Relaxed structures: ZnAl

In ZnAl, every Al atom was replaced by Mg or Si. Each began in the structure of ZnAl, and the atoms and the lattice relaxed within its symmetry.

ZnAl (R-3m), relaxed in r2SCAN (our DFT code):
{"group": "R-3m", "cell": {"a": 2.785, "c": 27.227}, "sites": [["Al", "6c", 0, 0, 0.3762], ["Zn", "6c", 0, 0, 0.1264]]}

ZnAl (R-3m), relaxed in PBEsol (our DFT code):
{"group": "R-3m", "cell": {"a": 2.787, "c": 27.195}, "sites": [["Al", "6c", 0, 0, 0.3766], ["Zn", "6c", 0, 0, 0.1267]]}

ZnAl (R-3m), relaxed in BEEF-vdW (VASP):
{"group": "R-3m", "cell": {"a": 2.822, "c": 27.883}, "sites": [["Al", "6c", 0, 0, 0.3755], ["Zn", "6c", 0, 0, 0.1257]]}

ZnAl (R-3m), relaxed in r2SCAN+D3(BJ)-ATM (our DFT code):
{"group": "R-3m", "cell": {"a": 2.771, "c": 27.112}, "sites": [["Al", "6c", 0, 0, 0.3762], ["Zn", "6c", 0, 0, 0.1264]]}

ZnAl (R-3m), relaxed in HSE06 (our DFT code):
{"group": "R-3m", "cell": {"a": 2.827, "c": 27.455}, "sites": [["Al", "6c", 0, 0, 0.3753], ["Zn", "6c", 0, 0, 0.1258]]}

ZnMg (R-3m), relaxed in r2SCAN (our DFT code):
{"group": "R-3m", "cell": {"a": 3.059, "c": 27.285}, "sites": [["Mg", "6c", 0, 0, 0.3815], ["Zn", "6c", 0, 0, 0.1304]]}

ZnMg (R-3m), relaxed in PBEsol (our DFT code):
{"group": "R-3m", "cell": {"a": 3.052, "c": 27.178}, "sites": [["Mg", "6c", 0, 0, 0.3816], ["Zn", "6c", 0, 0, 0.1305]]}

ZnMg (R-3m), relaxed in BEEF-vdW (VASP):
{"group": "R-3m", "cell": {"a": 3.122, "c": 27.756}, "sites": [["Mg", "6c", 0, 0, 0.3802], ["Zn", "6c", 0, 0, 0.1292]]}

ZnMg (R-3m), relaxed in r2SCAN+D3(BJ)-ATM (our DFT code):
{"group": "R-3m", "cell": {"a": 3.037, "c": 27.144}, "sites": [["Mg", "6c", 0, 0, 0.3814], ["Zn", "6c", 0, 0, 0.1303]]}

ZnMg (R-3m), relaxed in HSE06 (our DFT code):
{"group": "R-3m", "cell": {"a": 3.07, "c": 28.033}, "sites": [["Mg", "6c", 0, 0, 0.3805], ["Zn", "6c", 0, 0, 0.1293]]}

ZnSi (R-3m), unstable to distortion according to a learned potential, relaxed in r2SCAN (our DFT code):
{"group": "R-3m", "cell": {"a": 2.635, "c": 29.04}, "sites": [["Si", "6c", 0, 0, 0.373], ["Zn", "6c", 0, 0, 0.1249]]}

ZnSi (R-3m), unstable to distortion according to a learned potential, relaxed in PBEsol (our DFT code):
{"group": "R-3m", "cell": {"a": 2.645, "c": 28.555}, "sites": [["Si", "6c", 0, 0, 0.3739], ["Zn", "6c", 0, 0, 0.1251]]}

ZnSi (R-3m), unstable to distortion according to a learned potential, relaxed in BEEF-vdW (VASP):
{"group": "R-3m", "cell": {"a": 2.674, "c": 29.764}, "sites": [["Si", "6c", 0, 0, 0.3717], ["Zn", "6c", 0, 0, 0.1232]]}

ZnSi (R-3m), unstable to distortion according to a learned potential, relaxed in r2SCAN+D3(BJ)-ATM (our DFT code):
{"group": "R-3m", "cell": {"a": 2.627, "c": 28.66}, "sites": [["Si", "6c", 0, 0, 0.3733], ["Zn", "6c", 0, 0, 0.1249]]}

ZnSi (R-3m), unstable to distortion according to a learned potential, relaxed in HSE06 (our DFT code) (doubtful: it relaxed to a cell whose proportions differ from the given one's by over 8%):
{"group": "R-3m", "cell": {"a": 2.775, "c": 27.03}, "sites": [["Si", "6c", 0, 0, 0.3722], ["Zn", "6c", 0, 0, 0.1242]]}

ZnSi (R-3m), held on the lattice of ZnAl, relaxed in r2SCAN (our DFT code):
{"group": "R-3m", "cell": {"a": 2.785, "c": 27.228}, "sites": [["Si", "6c", 0, 0, 0.3745], ["Zn", "6c", 0, 0, 0.1258]]}

ZnSi (R-3m), held on the lattice of ZnAl, relaxed in PBEsol (our DFT code):
{"group": "R-3m", "cell": {"a": 2.787, "c": 27.194}, "sites": [["Si", "6c", 0, 0, 0.3749], ["Zn", "6c", 0, 0, 0.1258]]}

ZnSi (R-3m), held on the lattice of ZnAl, relaxed in BEEF-vdW (VASP):
{"group": "R-3m", "cell": {"a": 2.822, "c": 27.869}, "sites": [["Si", "6c", 0, 0, 0.3728], ["Zn", "6c", 0, 0, 0.1241]]}

ZnSi (R-3m), held on the lattice of ZnAl, relaxed in r2SCAN+D3(BJ)-ATM (our DFT code):
{"group": "R-3m", "cell": {"a": 2.771, "c": 27.112}, "sites": [["Si", "6c", 0, 0, 0.3746], ["Zn", "6c", 0, 0, 0.1257]]}

ZnSi (R-3m), held on the lattice of ZnAl, relaxed in HSE06 (our DFT code):
{"group": "R-3m", "cell": {"a": 2.827, "c": 27.473}, "sites": [["Si", "6c", 0, 0, 0.3719], ["Zn", "6c", 0, 0, 0.1239]]}
